Relaxed structures: Hf4CoP

A uniaxial stress strained Hf4CoP along [001]. Positive strain is tensile. The atoms and the rest of the lattice relaxed, so that the only stress is the imposed one.

Hf4CoP (P4/mcc), -0.75% uniaxial strain along [001], relaxed in r2SCAN (VASP):
{"group": "P4/mcc", "cell": {"a": 6.304, "c": 5.328}, "sites": [["Co", "2a", 0, 0, 0.25], ["Hf", "8m", 0.158, 0.3302, 0], ["P", "2c", 0.5, 0.5, 0.25]]}

Hf4CoP (P4/mcc), -0.75% uniaxial strain along [001], relaxed in PBEsol (VASP):
{"group": "P4/mcc", "cell": {"a": 6.269, "c": 5.261}, "sites": [["Co", "2a", 0, 0, 0.25], ["Hf", "8m", 0.1586, 0.3314, 0], ["P", "2c", 0.5, 0.5, 0.25]]}

Hf4CoP (P4/mcc), -1.5% uniaxial strain along [001], relaxed in r2SCAN (VASP):
{"group": "P4/mcc", "cell": {"a": 6.315, "c": 5.288}, "sites": [["Co", "2a", 0, 0, 0.25], ["Hf", "8m", 0.1578, 0.3307, 0], ["P", "2c", 0.5, 0.5, 0.25]]}

Hf4CoP (P4/mcc), -1.5% uniaxial strain along [001], relaxed in PBEsol (VASP):
{"group": "P4/mcc", "cell": {"a": 6.281, "c": 5.221}, "sites": [["Co", "2a", 0, 0, 0.25], ["Hf", "8m", 0.1584, 0.3318, 0], ["P", "2c", 0.5, 0.5, 0.25]]}

Hf4CoP (P4/mcc), -2.25% uniaxial strain along [001], relaxed in r2SCAN (VASP):
{"group": "P4/mcc", "cell": {"a": 6.327, "c": 5.248}, "sites": [["Co", "2a", 0, 0, 0.25], ["Hf", "8m", 0.1577, 0.3313, 0], ["P", "2c", 0.5, 0.5, 0.25]]}

Hf4CoP (P4/mcc), -2.25% uniaxial strain along [001], relaxed in PBEsol (VASP):
{"group": "P4/mcc", "cell": {"a": 6.294, "c": 5.181}, "sites": [["Co", "2a", 0, 0, 0.25], ["Hf", "8m", 0.1582, 0.3323, 0], ["P", "2c", 0.5, 0.5, 0.25]]}

Hf4CoP (P4/mcc), -2.25% uniaxial strain along [001], other dimensions held, relaxed in r2SCAN (VASP):
{"group": "P4/mcc", "cell": {"a": 6.293, "c": 5.248}, "sites": [["Co", "2a", 0, 0, 0.25], ["Hf", "8m", 0.1578, 0.3315, 0], ["P", "2c", 0.5, 0.5, 0.25]]}

Hf4CoP (P4/mcc), -2.25% uniaxial strain along [001], other dimensions held, relaxed in PBEsol (VASP):
{"group": "P4/mcc", "cell": {"a": 6.258, "c": 5.181}, "sites": [["Co", "2a", 0, 0, 0.25], ["Hf", "8m", 0.1583, 0.3325, 0], ["P", "2c", 0.5, 0.5, 0.25]]}
